Relaxed structures: AlFe26

A second Al atom was put on Fe sites at different distances from the first, in Al-doped Fe. All runs used one cell of 27 atoms, in which the atoms and the lattice relaxed.

AlFe26 (Fm-3m), spin-polarized, relaxed in r2SCAN:
{"group": "Fm-3m", "cell": {"a": 10.956}, "sites": [["Al", "4a", 0, 0, 0], ["Fe", "24e", 0, 0, 0.3333], ["Fe", "32f", 0.1667, 0.1667, 0.3333], ["Fe", "48h", 0, 0.1661, 0.1661]]}

AlFe26 (Fm-3m), spin-polarized, relaxed in PBEsol (doubtful):
{"group": "Fm-3m", "cell": {"a": 10.351}, "sites": [["Al", "4a", 0, 0, 0], ["Fe", "24e", 0, 0, 0.3304], ["Fe", "32f", 0.1674, 0.1674, 0.3326], ["Fe", "48h", 0, 0.171, 0.171]]}

Al2Fe25 (I4/mmm), middle pair, spin-polarized, relaxed in r2SCAN:
{"group": "I4/mmm", "cell": {"a": 7.377, "c": 11.981}, "sites": [["Al", "4e", 0, 0, 0.1655], ["Fe", "2b", 0, 0, 0.5], ["Fe", "8h", 0.1667, 0.1667, 0], ["Fe", "8j", 0, 0.3307, 0.5], ["Fe", "16m", 0.1661, 0.1661, 0.3322], ["Fe", "16n", 0, 0.3356, 0.1656]]}

Al2Fe25 (I4/mmm), middle pair, spin-polarized, relaxed in PBEsol (doubtful):
{"group": "I4/mmm", "cell": {"a": 7.287, "c": 10.569}, "sites": [["Al", "4e", 0, 0, 0.1681], ["Fe", "2b", 0, 0, 0.5], ["Fe", "8h", 0.1729, 0.1729, 0], ["Fe", "8j", 0, 0.3356, 0.5], ["Fe", "16m", 0.1718, 0.1718, 0.3371], ["Fe", "16n", 0, 0.3433, 0.1645]]}

Al2Fe25 (R-3m), far pair, spin-polarized, relaxed in r2SCAN:
{"group": "R-3m", "cell": {"a": 7.748, "c": 18.951}, "sites": [["Al", "6c", 0, 0, 0.1665], ["Fe", "3b", 0, 0, 0.5], ["Fe", "18g", 0, 0.3338, 0.5], ["Fe", "18h", 0.1105, 0.221, 0.0559], ["Fe", "18h", 0.1107, 0.2214, 0.7226], ["Fe", "18h", 0.1109, 0.5555, 0.0554]]}

Al2Fe25 (R-3m), far pair, spin-polarized, relaxed in PBEsol (doubtful):
{"group": "R-3m", "cell": {"a": 7.374, "c": 17.991}, "sites": [["Al", "6c", 0, 0, 0.1657], ["Fe", "3b", 0, 0, 0.5], ["Fe", "18g", 0, 0.3242, 0.5], ["Fe", "18h", 0.1032, 0.5516, 0.3872], ["Fe", "18h", 0.1091, 0.2183, 0.3903], ["Fe", "18h", 0.1111, 0.2222, 0.0518]]}

Fe (Fm-3m), relaxed in r2SCAN:
{"group": "Fm-3m", "cell": {"a": 3.411}, "sites": [["Fe", "4a", 0, 0, 0]]}
